Relaxed structures: TaAu5

Films of TaAu5 were cut with (100) or (110) faces. Each has the bulk's composition, and bare surfaces. Indices refer to the conventional cell of the ordered crystal (C2/m). On the cubic axes of the simpler crystal in which Ta and Au aren't told apart, (100) is of the type {100} and (110) is of the type {331}. The in-plane lattice was held at the bulk's, and all atoms relaxed.

TaAu5 (C2/m), relaxed in r2SCAN:
{"group": "C2/m", "cell": {"a": 12.311, "b": 2.868, "c": 6.207, "beta": 105.0}, "sites": [["Au", "2c", 0, 0, 0.5], ["Au", "4i", 0.1603, 0.5, 0.8388], ["Au", "4i", 0.1654, 0.5, 0.326], ["Ta", "2a", 0, 0, 0]]}

TaAu5 (C2/m), relaxed in PBEsol:
{"group": "C2/m", "cell": {"a": 12.319, "b": 2.858, "c": 6.021, "beta": 104.31}, "sites": [["Au", "2c", 0, 0, 0.5], ["Au", "4i", 0.1618, 0.5, 0.8374], ["Au", "4i", 0.1651, 0.5, 0.3274], ["Ta", "2a", 0, 0, 0]]}

TaAu5 (C2/m), relaxed in r2SCAN+rVV10:
{"group": "C2/m", "cell": {"a": 12.283, "b": 2.859, "c": 6.125, "beta": 104.73}, "sites": [["Au", "2c", 0, 0, 0.5], ["Au", "4i", 0.1611, 0.5, 0.8379], ["Au", "4i", 0.1654, 0.5, 0.3271], ["Ta", "2a", 0, 0, 0]]}

The (100) surface of TaAu5 (C2/m), 11.9 Å film, relaxed in r2SCAN:
12
Lattice="2.868 0 0 0 6.2072 0 0 0 22.9065" pbc="T T F"
Au 0 0.172 6.423
Au 0 3.151 6.736
Ta 1.434 1.496 8.431
Au 1.434 4.906 8.503
Au 0 3.042 10.283
Au 0 0.129 10.538
Au 1.434 4.575 12.368
Au 1.434 1.662 12.623
Au 0 6.005 14.403
Ta 0 3.208 14.475
Au 1.434 1.553 16.17
Au 1.434 4.532 16.484

The (100) surface of TaAu5 (C2/m), 11.9 Å film, relaxed in PBEsol:
12
Lattice="2.8577 0 0 0 6.0212 0 0 0 22.9065" pbc="T T F"
Au 0 0.109 6.477
Au 0 3.034 6.648
Ta 1.429 1.483 8.437
Au 1.429 4.664 8.501
Au 0 2.965 10.342
Au 0 0.089 10.494
Au 1.429 4.473 12.412
Au 1.429 1.598 12.565
Au 0 5.919 14.406
Ta 0 3.079 14.469
Au 1.429 1.529 16.258
Au 1.429 4.453 16.429

The (100) surface of TaAu5 (C2/m), 11.9 Å film, relaxed in r2SCAN+rVV10:
12
Lattice="2.86 0 0 0 6.1256 0 0 0 22.9065" pbc="T T F"
Au 0 0.136 6.447
Au 0 3.108 6.71
Ta 1.43 1.485 8.434
Au 1.43 4.806 8.52
Au 0 3.004 10.307
Au 0 0.115 10.529
Au 1.43 4.527 12.377
Au 1.43 1.638 12.599
Au 0 5.961 14.387
Ta 0 3.157 14.473
Au 1.43 1.533 16.197
Au 1.43 4.506 16.459

The (110) surface of TaAu5 (C2/m), 11.1 Å film, relaxed in r2SCAN:
24
Lattice="6.2072 -0.0137 0 -1.5819 6.1191 0 0 0 23.2191" pbc="T T F"
Au -0.124 4.456 6.516
Au 3.202 4.659 6.642
Au 2.902 0.635 6.887
Ta 0.258 0.447 7.701
Au 4.74 2.478 7.98
Au 1.534 2.857 8.084
Au 3.136 5.139 9.409
Au -0.092 4.936 9.518
Au 2.967 1.187 9.833
Ta 0.064 1.267 10.212
Au 4.533 3.225 11.065
Au 1.607 3.402 11.138
Au 3.01 6.021 12.081
Au 1.667 0.079 12.154
Ta -0.071 2.05 13.007
Au 3.232 2.117 13.386
Au 4.709 4.487 13.701
Au 1.482 4.283 13.81
Au 4.666 0.446 15.135
Au 1.459 0.826 15.239
Ta -0.266 2.87 15.518
Au 3.298 2.668 16.332
Au 1.416 4.764 16.577
Au 4.741 4.967 16.703

The (110) surface of TaAu5 (C2/m), 11.1 Å film, relaxed in PBEsol:
24
Lattice="6.0212 -0.0007 0 -1.5216 6.1368 0 0 0 23.2191" pbc="T T F"
Au -0.035 4.603 6.575
Au 3.094 4.64 6.635
Au 2.964 0.682 7.166
Ta 0.116 0.537 7.672
Au 4.598 2.717 8.107
Au 1.508 2.849 8.179
Au -0.017 5.11 9.416
Au 3.013 5.185 9.381
Au 2.993 1.301 10.071
Ta 0.03 1.303 10.216
Au 4.505 3.444 11.099
Au 1.521 3.486 11.125
Au -0.005 6.02 12.12
Au 2.979 5.978 12.094
Ta -0.03 2.026 13.003
Au 3.028 2.027 13.148
Au 1.486 4.279 13.838
Au 4.516 4.355 13.803
Au 4.512 0.479 15.04
Au 1.423 0.611 15.112
Ta -0.117 2.792 15.548
Au 3.057 2.646 16.053
Au 1.405 4.825 16.584
Au 4.534 4.861 16.644

The (110) surface of TaAu5 (C2/m), 11.1 Å film, relaxed in r2SCAN+rVV10:
24
Lattice="6.1255 -0.0073 0 -1.5547 6.1097 0 0 0 23.2191" pbc="T T F"
Au -0.083 4.499 6.544
Au 3.134 4.654 6.639
Au 2.891 0.684 6.967
Ta 0.195 0.491 7.686
Au 4.668 2.579 8.03
Au 1.529 2.855 8.155
Au 3.089 5.129 9.395
Au -0.047 5 9.469
Au 3.002 1.232 9.939
Ta 0.046 1.278 10.204
Au 4.529 3.318 11.09
Au 1.572 3.424 11.139
Au 2.994 5.991 12.08
Au 0.037 6.097 12.129
Ta -0.05 2.035 13.015
Au 3.119 2.074 13.28
Au 1.478 4.287 13.824
Au 4.614 4.416 13.75
Au 4.592 0.451 15.064
Au 1.454 0.726 15.189
Ta -0.199 2.823 15.533
Au 3.23 2.622 16.252
Au 1.433 4.762 16.58
Au 4.649 4.917 16.675
